Relaxed structures: Ge3N4

The amount of In in Ge3N4 was varied, by putting it in place of one Ge atom (4-fold site) in cells of 28 and 14 atoms. In each cell the atoms and the lattice relaxed.

In substituting for Ge (4-fold site) in Ge3N4 (Fd-3m), 8.33% In, spin-polarized, relaxed in PBEsol (VASP):
{"group": "P-4m2", "cell": {"a": 5.877, "c": 8.347}, "sites": [["Ge", "1c", 0.5, 0.5, 0.5], ["Ge", "2g", 0, 0.5, 0.2502], ["Ge", "4j", 0, 0.2542, 0.6216], ["Ge", "4k", 0.251, 0.5, 0.8691], ["In", "1a", 0, 0, 0], ["N", "4j", 0, 0.2331, 0.3829], ["N", "4j", 0, 0.283, 0.8527], ["N", "4k", 0.2379, 0.5, 0.6281], ["N", "4k", 0.2649, 0.5, 0.1158]]}

In substituting for Ge (4-fold site) in Ge3N4 (Fd-3m), 16.7% In, spin-polarized, relaxed in PBEsol (VASP):
{"group": "F-43m", "cell": {"a": 8.42}, "sites": [["Ge", "4a", 0, 0, 0], ["Ge", "16e", 0.1233, 0.1233, 0.3767], ["In", "4d", 0.25, 0.25, 0.75], ["N", "16e", 0.1095, 0.1095, 0.6095], ["N", "16e", 0.1332, 0.1332, 0.1332]]}
